Relaxed structures: Ba3Zr2TiO9

In Ba3Zr2TiO9, every Ti atom was replaced by Nb or Hf. Each began in the structure of Ba3Zr2TiO9, and the atoms and the lattice relaxed within its symmetry.

Ba3Zr2TiO9 (P4/mmm), unstable to distortion according to a learned potential, relaxed in PBEsol (VASP):
{"group": "P4/mmm", "cell": {"a": 4.128, "c": 12.297}, "sites": [["Ba", "1a", 0, 0, 0], ["Ba", "2g", 0, 0, 0.3429], ["O", "1c", 0.5, 0.5, 0], ["O", "2e", 0, 0.5, 0.5], ["O", "2h", 0.5, 0.5, 0.3434], ["O", "4i", 0, 0.5, 0.1704], ["Ti", "1d", 0.5, 0.5, 0.5], ["Zr", "2h", 0.5, 0.5, 0.1706]]}

Ba3Zr2HfO9 (P4/mmm), relaxed in PBEsol (VASP):
{"group": "P4/mmm", "cell": {"a": 4.17, "c": 12.513}, "sites": [["Ba", "1a", 0, 0, 0], ["Ba", "2g", 0, 0, 0.3344], ["Hf", "1d", 0.5, 0.5, 0.5], ["O", "1c", 0.5, 0.5, 0], ["O", "2e", 0, 0.5, 0.5], ["O", "2h", 0.5, 0.5, 0.3349], ["O", "4i", 0, 0.5, 0.1672], ["Zr", "2h", 0.5, 0.5, 0.1673]]}
